Ge2S2SeTe (P3m1)

This crystal was built from Sn2S2SeTe (P3m1; itself made from SnS2 by substitution) by replacing Sn by Ge.

Structure relaxed by PBE+D3(BJ) in the program VASP.

Computing times, on virtual CPUs of a shared server
Method | k-points | One run
PBE+D3(BJ) (VASP) | 12×12×3 | 2.2 min on 1 CPU
r2SCAN+rVV10 (VASP) | 12×12×3 | 4.7 min on 2 CPUs
One run is the wall time to compute the 6-atom cell from scratch, at fixed geometry with those k-points, plus any analysis of its bands, orbitals and charges, which differs between methods.

The density of states is a broadened average over interpolated bands, and can be 20% or more from the value at the Fermi level itself. The formation energy's elemental references include the S8 molecule.

The crystal is trigonal (P3m1). Its primitive cell in POSCAR format:
Ge2S2SeTe
1.0
1.7424 -3.0179 0
-3.4848 0 0
0 0 -12.4457
S Se Ge Te
2 1 2 1
Direct
0.6667 0.3333 0.7493
0.3333 0.6667 0.5181
0.3333 0.6667 0.9843
0.6667 0.3333 0.4111
0 0 0.8595
0 0 0.2276

Property | PBE+D3(BJ)
Formation energy (eV/atom) | −0.169
Volume per atom (Å³) | 21.82
Density of states at E_F (states/eV per atom) | 0.41

It has no band gap in PBE+D3(BJ), and the states at the Fermi level are mainly Te p and S p.